Trigonal Sr3CaN2H2 from first principles

This crystal was modelled from Sr2NF (Fd-3m) by replacing F by H, then replacing 25% of the Sr by Ca in an ordered pattern.

How was it computed?
r2SCAN: meta-GGA DFT (VASP), gave the structure
HSE06: hybrid DFT (VASP), relaxed for itself
PBEsol: plane-wave DFT (Quantum ESPRESSO), relaxed for itself

Computing times, on virtual CPUs of a shared Intel Xeon server
Method | k-points | One run
r2SCAN (VASP) | 4×4×4 | not given
PBEsol (Quantum ESPRESSO) | 4×4×4 | 2.2 min on 4 CPUs
DSH (VASP) | 2×2×2 | not given
HSE06 (VASP) | 2×2×2 | not given
One run is the wall time to compute the 16-atom cell from scratch, at fixed geometry with those k-points, plus any analysis of its bands, orbitals and charges, which differs between methods. One run of DSH (VASP) leaves out the run for its permittivity. Semilocal runs correct the energies, forces and stresses of HSE06 (VASP) for a coarse k-mesh, and a single run's time leaves them out.

The HSE06 k-mesh is coarse, which can put its gap about 0.05 eV off.

Where are the atoms?
The crystal is trigonal (R-3m). Its primitive cell in extended XYZ format, in Å:
16
Lattice="0 5.2976 5.2976 5.2976 0 5.2976 5.3536 5.3536 -0.056" pbc="T T T"
N 6.657 6.657 6.587
N 6.657 4.008 3.938
N 3.98 3.98 6.615
N 4.008 6.657 3.938
H 1.331 1.331 1.317
H 1.331 3.98 3.966
H 4.008 4.008 1.289
H 3.98 1.331 3.966
Sr 9.243 9.243 9.122
Sr 4.071 4.071 4.052
Sr 4.071 6.543 6.524
Sr 9.243 6.771 6.65
Sr 6.543 4.071 6.524
Sr 6.771 9.243 6.65
Ca 6.874 6.874 9.019
Ca 6.441 6.441 4.155

What is known of its stability?
At 0 K, PBEsol in the program VASP finds no imaginary vibration at the zone centre. Its r2SCAN energy of mixing from Sr2NH and Ca2NH in the Fd-3m structure is +14 meV/atom.

What does the calculation predict?
Property | r2SCAN | HSE06 | PBEsol
Band gap (eV) | 1.48 | 2.09 | 1.18
Formation energy (eV/atom) | −0.812 | −0.661 | −0.748
Volume per atom (Å³) | 18.88 | 18.85 | 18.24
Bulk modulus (GPa) | 49 | n/a | 50
Harmonic-mean electron mass (m_e) | 0.602 | 0.578 | 0.571
Shear modulus (GPa) | 36 | n/a | 36

In r2SCAN the gap is direct; the valence edge is mainly N p; the conduction edge is mainly Sr d.